Relaxed structures: SrCo3Ga2

In SrCo3Ga2, a fraction x of the Ga atoms was replaced by Al. Every composition used one cell of 12 atoms with 4 of these sites, and the atoms and the lattice relaxed.

SrCo3Ga2 (P6/mmm), spin-polarized, relaxed in r2SCAN:
{"group": "P6/mmm", "cell": {"a": 5.451, "c": 3.778}, "sites": [["Co", "3g", 0, 0.5, 0.5], ["Ga", "2c", "1/3", "2/3", 0], ["Sr", "1a", 0, 0, 0]]}

SrCo3Ga2 (P6/mmm), spin-polarized, relaxed in PBEsol:
{"group": "P6/mmm", "cell": {"a": 5.252, "c": 3.8}, "sites": [["Co", "3g", 0, 0.5, 0.5], ["Ga", "2c", "1/3", "2/3", 0], ["Sr", "1a", 0, 0, 0]]}

SrCo3Ga2 (P6/mmm), spin-polarized, relaxed in HSE06 (doubtful):
{"group": "P6/mmm", "cell": {"a": 5.58, "c": 3.948}, "sites": [["Co", "3g", 0, 0.5, 0.5], ["Ga", "2c", "1/3", "2/3", 0], ["Sr", "1a", 0, 0, 0]]}

Sr2Co6AlGa3 (P-6m2), spin-polarized, relaxed in PBEsol:
{"group": "P-6m2", "cell": {"a": 5.258, "c": 7.597}, "sites": [["Al", "1a", 0, 0, 0], ["Co", "6n", 0.1665, 0.3329, 0.2506], ["Ga", "1b", 0, 0, 0.5], ["Ga", "1c", "1/3", "2/3", 0], ["Ga", "1d", "1/3", "2/3", 0.5], ["Sr", "1e", "2/3", "1/3", 0], ["Sr", "1f", "2/3", "1/3", 0.5]]}

SrCo3AlGa (P63/mmc), spin-polarized, relaxed in PBEsol:
{"group": "P6_3/mmc", "cell": {"a": 5.263, "c": 7.594}, "sites": [["Al", "2d", "1/3", "2/3", 0.75], ["Co", "6g", 0, 0.5, 0], ["Ga", "2c", "1/3", "2/3", 0.25], ["Sr", "2b", 0, 0, 0.25]]}

SrCo3AlGa (P63/mmc), spin-polarized, relaxed in HSE06 (doubtful):
{"group": "P6_3/mmc", "cell": {"a": 5.605, "c": 7.844}, "sites": [["Al", "2d", "1/3", "2/3", 0.75], ["Co", "6g", 0, 0.5, 0], ["Ga", "2c", "1/3", "2/3", 0.25], ["Sr", "2b", 0, 0, 0.25]]}

Sr2Co6Al3Ga (P-6m2), spin-polarized, relaxed in PBEsol:
{"group": "P-6m2", "cell": {"a": 5.272, "c": 7.588}, "sites": [["Al", "1c", "1/3", "2/3", 0], ["Al", "1d", "1/3", "2/3", 0.5], ["Al", "1e", "2/3", "1/3", 0], ["Co", "6n", 0.0001, 0.5001, 0.2506], ["Ga", "1f", "2/3", "1/3", 0.5], ["Sr", "1a", 0, 0, 0], ["Sr", "1b", 0, 0, 0.5]]}

SrCo3Al2 (P6/mmm), spin-polarized, relaxed in r2SCAN:
{"group": "P6/mmm", "cell": {"a": 5.499, "c": 3.761}, "sites": [["Al", "2c", "1/3", "2/3", 0], ["Co", "3g", 0, 0.5, 0.5], ["Sr", "1a", 0, 0, 0]]}

SrCo3Al2 (P6/mmm), spin-polarized, relaxed in PBEsol:
{"group": "P6/mmm", "cell": {"a": 5.281, "c": 3.789}, "sites": [["Al", "2c", "1/3", "2/3", 0], ["Co", "3g", 0, 0.5, 0.5], ["Sr", "1a", 0, 0, 0]]}

SrCo3Al2 (P6/mmm), spin-polarized, relaxed in HSE06 (doubtful):
{"group": "P6/mmm", "cell": {"a": 5.637, "c": 3.885}, "sites": [["Al", "2c", "1/3", "2/3", 0], ["Co", "3g", 0, 0.5, 0.5], ["Sr", "1a", 0, 0, 0]]}
